Computed properties of Mg3PbSe4 (Pm-3m)

Mg3PbSe4 was derived from PbSe (Fm-3m) by replacing 75% of the Pb by Mg in an ordered pattern.

Method
The geometry is from PBEsol (VASP, 450 eV cutoff) under symmetry constraints. Values from the machine-learned potential PET-OMAD-S follow a separate relaxation.

Computing times, on virtual CPUs of a shared server
Method | k-points | One run
PBEsol (VASP) | 6×6×6 | not given
r2SCAN (GPAW) | 6×6×6 | 6.1 min on 2 CPUs
PET-OMAD-S | n/a | under 1 s on 1 CPU
One run is the wall time to compute the 8-atom cell from scratch, at fixed geometry with those k-points, plus any analysis of its bands, orbitals and charges, which differs between methods.

The thermal expansion is from quasi-harmonic theory to first order, for the perfect crystal. Against 85 measured crystals, PBEsol's mean coefficient was typically 8% off in insulators and 12% in metals, mostly too low, and one time in ten a quarter off or more. The phonons were computed in supercells, with k-meshes of their own and a smearing of 0.3 eV. The learned potential's expansion is only a rough guide: typically 10% off PBEsol's, and at times a third or more. A metal's electrons add a small part, which the learned potential leaves out. The heat capacity is that of harmonic phonons and any free electrons at the static lattice, with the work of expansion. Against 97 measured crystals, PBEsol's heat capacity was typically 1.5% off, and one time in ten 5% or more.

Structure
{"space_group": "Pm-3m (No. 221)", "abc_angstrom": [5.675, 5.675, 5.675], "angles": [90, 90, 90], "sites": [["Se", "3c", 0, 0.5, 0.5], ["Se", "1a", 0, 0, 0], ["Mg", "3d", 0, 0, 0.5], ["Pb", "1b", 0.5, 0.5, 0.5]]}

Properties
Formation energy (eV/atom): PBEsol gives −0.975, PET-OMAD-S gives −0.982
Volume per atom (Å³): PBEsol gives 22.85, PET-OMAD-S gives 22.82
Mean linear thermal expansion coefficient at 300 K (10⁻⁶/K): PBEsol gives 21.4, PET-OMAD-S gives 24.0
Heat capacity at constant pressure at 300 K (J/(K·mol of atoms)): PBEsol gives 25.1, PET-OMAD-S gives 25.3

It has no band gap in PBEsol.

Stability
At 0 K, PBEsol finds no imaginary vibration at the zone centre. Its PBEsol energy of mixing from PbSe and MgSe in the Fm-3m structure is +109 meV/atom.